Relaxed structures: KMnH3

In KMnH3, the spins of the Mn atoms were started parallel, alternating in sign from one plane of Mn to the next, or absent. The atoms, the lattice and the sizes of the moments relaxed in each state.

KMnH3 (Pm-3m), spins ferromagnetic, relaxed in PBEsol (Quantum ESPRESSO):
{"group": "Pm-3m", "cell": {"a": 3.797}, "sites": [["H", "3c", 0, 0.5, 0.5], ["K", "1a", 0, 0, 0], ["Mn", "1b", 0.5, 0.5, 0.5]]}

KMnH3 (started in Pm-3m), spins alternating (001) planes, relaxed in PBEsol (Quantum ESPRESSO):
{"group": "P4/mmm", "cell": {"a": 3.797, "c": 7.974}, "sites": [["H", "2e", 0, 0.5, 0.5], ["H", "2f", 0, 0.5, 0], ["H", "2h", 0.5, 0.5, 0.25], ["K", "2g", 0, 0, 0.25], ["Mn", "1c", 0.5, 0.5, 0], ["Mn", "1d", 0.5, 0.5, 0.5]]}

KMnH3 (started in Pm-3m), spins alternating (110) planes, relaxed in PBEsol (Quantum ESPRESSO):
{"group": "P4/mmm", "cell": {"a": 3.912, "c": 3.82}, "sites": [["H", "1d", 0.5, 0.5, 0.5], ["H", "2f", 0, 0.5, 0], ["K", "1b", 0, 0, 0.5], ["Mn", "1c", 0.5, 0.5, 0]]}

KMnH3 (Pm-3m), spins alternating (111) planes, relaxed in PBEsol (Quantum ESPRESSO):
{"group": "Pm-3m", "cell": {"a": 3.876}, "sites": [["H", "3c", 0, 0.5, 0.5], ["K", "1a", 0, 0, 0], ["Mn", "1b", 0.5, 0.5, 0.5]]}

KMnH3 (Pm-3m), no spin, relaxed in PBEsol (Quantum ESPRESSO):
{"group": "Pm-3m", "cell": {"a": 3.615}, "sites": [["H", "3c", 0, 0.5, 0.5], ["K", "1a", 0, 0, 0], ["Mn", "1b", 0.5, 0.5, 0.5]]}
